LiMgGa2Ge2 (P3m1)

The starting structure is that of LiGaGe (P6_3mc), with 1/2 of the Li replaced by Mg in one ordered arrangement.

How was it computed?
We optimised the atoms and lattice with plane-wave PBEsol in GPAW, keeping the symmetry. For comparison we relaxed it with the machine-learned potential MACE-MPA-0.

Computing times, on virtual CPUs of a shared server
Method | k-points | One run
PBEsol (GPAW) | 10×10×6 | 80 s on 2 CPUs
r2SCAN (VASP) | 10×10×6 | not given
MACE-MPA-0 | n/a | under 1 s on 1 CPU
One run is the wall time to compute the 6-atom cell from scratch, at fixed geometry with those k-points, plus any analysis of its bands, orbitals and charges, which differs between methods.

A machine-learned potential finds that this structure, once disturbed, distorts and gains at least 13 meV per atom. The density of states is a broadened average over interpolated bands, and can be 20% or more from the value at the Fermi level itself. The k-mesh alone can make changes of about 3% in the density of states, so its trend here is hardly resolved.

What does the calculation predict?
Formation energy (eV/atom): PBEsol gives −0.162, MACE-MPA-0 gives −0.146
Volume per atom (Å³): PBEsol gives 18.18, MACE-MPA-0 gives 18.81
Density of states at E_F (states/eV per atom): PBEsol gives 0.29

It has no band gap in PBEsol.

What is known of its stability?
At 0 K, MACE-MPA-0 finds it unstable against strain.

Where are the atoms?
The crystal is trigonal (P3m1). Its primitive cell in POSCAR format:
LiMgGa2Ge2
1.0
0 3.7984 2.193
0 -3.7984 2.193
6.5471 0 0
Li Mg Ga Ge
1 1 2 2
Direct
0 0 0.7448
0 0 0.2491
0.6667 0.3333 0.4588
0.3333 0.6667 0.9492
0.3333 0.6667 0.5477
0.6667 0.3333 0.0504